Relaxed structures: TiBi2FeO6

In TiBi2FeO6, every Ti atom was replaced by Sc or Mn. Each began in the structure of TiBi2FeO6, and the atoms and the lattice relaxed within its symmetry.

TiBi2FeO6 (R-3), spin-polarized, relaxed in vdW-DF-C09 (SIESTA):
{"group": "R-3", "cell": {"a": 5.683, "c": 13.002}, "sites": [["Bi", "6c", 0, 0, 0.2567], ["Fe", "3a", 0, 0, 0], ["O", "18f", 0.0193, 0.5912, 0.2537], ["Ti", "3b", 0, 0, 0.5]]}

ScBi2FeO6 (R-3), spin-polarized, relaxed in PBEsol (VASP):
{"group": "R-3", "cell": {"a": 5.64, "c": 14.132}, "sites": [["Bi", "6c", 0, 0, 0.28], ["Fe", "3a", 0, 0, 0], ["O", "18f", 0.0154, 0.4267, 0.261], ["Sc", "3b", 0, 0, 0.5]]}

ScBi2FeO6 (R-3), spin-polarized, relaxed in vdW-DF-C09 (SIESTA):
{"group": "R-3", "cell": {"a": 5.668, "c": 13.856}, "sites": [["Bi", "6c", 0, 0, 0.2708], ["Fe", "3a", 0, 0, 0], ["O", "18f", 0.0095, 0.4239, 0.2582], ["Sc", "3b", 0, 0, 0.5]]}

MnBi2FeO6 (R-3), spin-polarized, unstable to distortion according to a learned potential, relaxed in PBEsol (VASP):
{"group": "R-3", "cell": {"a": 5.563, "c": 12.933}, "sites": [["Bi", "6c", 0, 0, 0.265], ["Fe", "3a", 0, 0, 0], ["Mn", "3b", 0, 0, 0.5], ["O", "18f", 0.0245, 0.4396, 0.2548]]}

MnBi2FeO6 (R-3), spin-polarized, unstable to distortion according to a learned potential, relaxed in vdW-DF-C09 (SIESTA):
{"group": "R-3", "cell": {"a": 5.569, "c": 12.941}, "sites": [["Bi", "6c", 0, 0, 0.2568], ["Fe", "3a", 0, 0, 0], ["Mn", "3b", 0, 0, 0.5], ["O", "18f", 0.0176, 0.579, 0.2521]]}

ScBi2FeO6 (R-3), held on the lattice of TiBi2FeO6, spin-polarized, relaxed in r2SCAN (VASP):
{"group": "R-3", "cell": {"a": 5.734, "c": 13.114}, "sites": [["Bi", "6c", 0, 0, 0.2274], ["Fe", "3a", 0, 0, 0], ["O", "18f", 0.0279, 0.4275, 0.7582], ["Sc", "3b", 0, 0, 0.5]]}

ScBi2FeO6 (R-3), held on the lattice of TiBi2FeO6, spin-polarized, relaxed in PBEsol (VASP) (doubtful):
{"group": "R-3", "cell": {"a": 5.673, "c": 13.002}, "sites": [["Bi", "6c", 0, 0, 0.2282], ["Fe", "3a", 0, 0, 0], ["O", "18f", 0.032, 0.4406, 0.7547], ["Sc", "3b", 0, 0, 0.5]]}

ScBi2FeO6 (R-3), held on the lattice of TiBi2FeO6, spin-polarized, relaxed in vdW-DF-C09 (SIESTA):
{"group": "R-3", "cell": {"a": 5.683, "c": 13.005}, "sites": [["Bi", "6c", 0, 0, 0.2389], ["Fe", "3a", 0, 0, 0], ["O", "18f", 0.016, 0.4223, 0.753], ["Sc", "3b", 0, 0, 0.5]]}
